Relaxed structures: Y6CuSe3S2

Films of Y6CuSe3S2 with (010) faces were cut to different thicknesses. Each has the bulk's composition, and bare surfaces. Indices refer to the conventional cell of the ordered crystal (C2/m). The in-plane lattice was held at the bulk's, and all atoms relaxed.

Y6CuSe3S2 (C2/m), relaxed in PBEsol:
{"group": "C2/m", "cell": {"a": 6.845, "b": 11.85, "c": 6.908, "beta": 109.34}, "sites": [["Cu", "2a", 0, 0, 0], ["S", "4g", 0, 0.3343, 0], ["Se", "2d", 0, 0.5, 0.5], ["Se", "4h", 0, 0.1687, 0.5], ["Y", "4i", 0.2451, 0.5, 0.2358], ["Y", "8j", 0.2444, 0.167, 0.2353]]}

The (010) surface of Y6CuSe3S2 (C2/m), 5.9 Å film, relaxed in r2SCAN:
12
Lattice="7.0114 0.0037 0 -2.2978 6.558 0 0 0 16.9986" pbc="T T F"
Se 2.357 3.281 6.361
S 0 0 6.533
Y 4.824 1.712 6.684
Y -0.11 4.85 6.684
Se 3.506 0.002 8.499
Y 1.093 1.686 8.499
Cu -1.149 3.279 8.499
Y 3.62 4.875 8.499
Y 4.824 1.712 10.315
Y -0.11 4.85 10.315
S 0 0 10.465
Se 2.357 3.281 10.637

The (010) surface of Y6CuSe3S2 (C2/m), 5.9 Å film, relaxed in PBEsol:
12
Lattice="6.9077 -0.0001 0 -2.2673 6.4584 0 0 0 16.9986" pbc="T T F"
Se 2.32 3.229 6.369
S 0 0 6.537
Y 4.743 1.663 6.685
Y -0.103 4.795 6.685
Se 3.454 0 8.499
Y 1.095 1.645 8.499
Cu -1.134 3.229 8.499
Y 3.546 4.813 8.499
Y 4.743 1.663 10.314
Y -0.103 4.795 10.314
S 0 0 10.462
Se 2.32 3.229 10.629

The (010) surface of Y6CuSe3S2 (C2/m), 11.9 Å film, relaxed in r2SCAN:
24
Lattice="7.0114 0.0037 0 -2.2978 6.558 0 0 0 22.9239" pbc="T T F"
Se 2.357 3.281 6.31
S 0 0 6.474
Y 4.797 1.705 6.658
Y -0.083 4.857 6.658
Y 1.068 1.683 8.388
Cu -1.149 3.279 8.433
Y 3.646 4.879 8.388
Se 3.506 0.002 8.47
S 0 0 10.42
Y 4.798 1.73 10.443
Y -0.085 4.832 10.443
Se 2.357 3.281 10.511
Se 3.506 0.002 12.413
Y 1.064 1.553 12.481
S -1.149 3.279 12.504
Y 3.649 5.009 12.481
Cu 0 0 14.491
Y 4.795 1.6 14.536
Se 2.357 3.281 14.454
Y -0.081 4.962 14.536
Y 1.066 1.578 16.266
Y 3.648 4.984 16.266
S -1.149 3.279 16.45
Se 3.506 0.002 16.614

The (010) surface of Y6CuSe3S2 (C2/m), 11.9 Å film, relaxed in PBEsol:
24
Lattice="6.9077 -0.0001 0 -2.2673 6.4584 0 0 0 22.9239" pbc="T T F"
Se 2.32 3.229 6.361
S 0 0 6.512
Y 4.712 1.652 6.694
Y -0.071 4.807 6.694
Y 1.076 1.626 8.436
Y 3.565 4.832 8.436
Se 3.454 0 8.516
Cu -1.134 3.229 8.476
S 0 0 10.427
Y 4.716 1.673 10.497
Se 2.32 3.229 10.5
Y -0.076 4.785 10.497
Se 3.454 0 12.424
Y 1.058 1.556 12.427
Y 3.582 4.902 12.427
S -1.134 3.229 12.497
Cu 0 0 14.448
Se 2.32 3.229 14.408
Y 4.698 1.603 14.488
Y -0.058 4.856 14.488
Y 1.062 1.577 16.23
Y 3.578 4.881 16.23
S -1.134 3.229 16.412
Se 3.454 0 16.563

The (010) surface of Y6CuSe3S2 (C2/m), 17.8 Å film, relaxed in r2SCAN:
36
Lattice="7.0114 0.0037 0 -2.2978 6.558 0 0 0 28.8491" pbc="T T F"
Se 2.357 3.281 6.272
S 0 0 6.427
Y 4.797 1.707 6.611
Y -0.084 4.855 6.611
Y 1.065 1.676 8.344
Y 3.648 4.885 8.344
Se 3.506 0.002 8.421
Cu -1.149 3.279 8.387
S 0 0 10.385
Y 4.804 1.725 10.398
Y -0.09 4.837 10.398
Se 2.357 3.281 10.462
Se 3.506 0.002 12.361
S -1.149 3.279 12.439
Y 1.08 1.57 12.456
Y 3.633 4.992 12.456
Cu 0 0 14.425
Y 4.795 1.629 14.425
Se 2.357 3.281 14.425
Y -0.082 4.932 14.425
Y 1.08 1.57 16.393
S -1.149 3.279 16.41
Y 3.633 4.992 16.393
Se 3.506 0.002 16.488
Se 2.357 3.281 18.387
S 0 0 18.464
Y 4.804 1.725 18.451
Y -0.09 4.837 18.451
Se 3.506 0.002 20.428
Y 1.065 1.676 20.506
Cu -1.149 3.279 20.462
Y 3.648 4.885 20.506
Y 4.797 1.707 22.238
Y -0.084 4.855 22.238
S 0 0 22.422
Se 2.357 3.281 22.577

The (010) surface of Y6CuSe3S2 (C2/m), 17.8 Å film, relaxed in PBEsol:
36
Lattice="6.9077 -0.0001 0 -2.2673 6.4584 0 0 0 28.8491" pbc="T T F"
Se 2.32 3.229 6.364
S 0 0 6.505
Y 4.709 1.65 6.689
Y -0.069 4.809 6.689
Y 1.074 1.62 8.438
Y 3.567 4.839 8.438
Se 3.454 0 8.514
Cu -1.134 3.229 8.469
S 0 0 10.439
Y 4.721 1.67 10.489
Se 2.32 3.229 10.49
Y -0.08 4.788 10.489
Se 3.454 0 12.414
Y 1.075 1.575 12.436
Y 3.565 4.884 12.436
S -1.134 3.229 12.472
Cu 0 0 14.425
Y 4.695 1.638 14.425
Se 2.32 3.229 14.425
Y -0.055 4.82 14.425
Se 3.454 0 16.435
Y 1.075 1.575 16.413
S -1.134 3.229 16.377
Y 3.565 4.884 16.413
S 0 0 18.41
Y 4.721 1.67 18.36
Se 2.32 3.229 18.36
Y -0.08 4.788 18.36
Se 3.454 0 20.335
Y 1.074 1.62 20.411
Cu -1.134 3.229 20.381
Y 3.567 4.839 20.411
Y 4.709 1.65 22.16
Y -0.069 4.809 22.16
S 0 0 22.344
Se 2.32 3.229 22.486
